Relaxed structures: Zr3AlN

Biaxial strain was applied to Zr3AlN in the (001) plane. Positive strain is tensile. Indices refer to the conventional cell of the ordered crystal (Cmcm). The atoms and the rest of the lattice relaxed, so that the only stress is the imposed one.

Zr3AlN (Cmcm), relaxed in PBE (VASP):
{"group": "Cmcm", "cell": {"a": 3.369, "b": 11.572, "c": 9.015}, "sites": [["Al", "4c", 0, 0.2529, 0.75], ["N", "4a", 0, 0, 0], ["Zr", "4c", 0, 0.0443, 0.25], ["Zr", "8f", 0, 0.3734, 0.0423]]}

Zr3AlN (Cmcm), relaxed in LAK (VASP):
{"group": "Cmcm", "cell": {"a": 3.406, "b": 11.661, "c": 9.068}, "sites": [["Al", "4c", 0, 0.2527, 0.25], ["N", "4a", 0, 0, 0], ["Zr", "4c", 0, 0.046, 0.75], ["Zr", "8f", 0, 0.3728, 0.543]]}

Zr3AlN (Cmcm), -0.5% biaxial strain in the (001) plane, relaxed in PBE (VASP):
{"group": "Cmcm", "cell": {"a": 3.352, "b": 11.514, "c": 9.045}, "sites": [["Al", "4c", 0, 0.2526, 0.75], ["N", "4a", 0, 0, 0], ["Zr", "4c", 0, 0.0437, 0.25], ["Zr", "8f", 0, 0.3729, 0.0417]]}

Zr3AlN (Cmcm), -1% biaxial strain in the (001) plane, relaxed in PBE (VASP):
{"group": "Cmcm", "cell": {"a": 3.335, "b": 11.456, "c": 9.076}, "sites": [["Al", "4c", 0, 0.2523, 0.75], ["N", "4a", 0, 0, 0], ["Zr", "4c", 0, 0.0431, 0.25], ["Zr", "8f", 0, 0.3725, 0.0412]]}

Zr3AlN (Cmcm), -1.5% biaxial strain in the (001) plane, relaxed in PBE (VASP):
{"group": "Cmcm", "cell": {"a": 3.318, "b": 11.399, "c": 9.108}, "sites": [["Al", "4c", 0, 0.252, 0.75], ["N", "4a", 0, 0, 0], ["Zr", "4c", 0, 0.0425, 0.25], ["Zr", "8f", 0, 0.3721, 0.0406]]}

Zr3AlN (Cmcm), -1.5% biaxial strain in the (001) plane, relaxed in LAK (VASP):
{"group": "Cmcm", "cell": {"a": 3.355, "b": 11.486, "c": 9.161}, "sites": [["Al", "4c", 0, 0.2515, 0.75], ["N", "4a", 0, 0, 0], ["Zr", "4c", 0, 0.0442, 0.25], ["Zr", "8f", 0, 0.3718, 0.041]]}

Zr3AlN (Cmcm), -1.5% biaxial strain in the (001) plane, other dimensions held, relaxed in PBE (VASP):
{"group": "Cmcm", "cell": {"a": 3.318, "b": 11.399, "c": 9.015}, "sites": [["Al", "4c", 0, 0.2525, 0.75], ["N", "4a", 0, 0, 0], ["Zr", "4c", 0, 0.0436, 0.25], ["Zr", "8f", 0, 0.372, 0.0417]]}
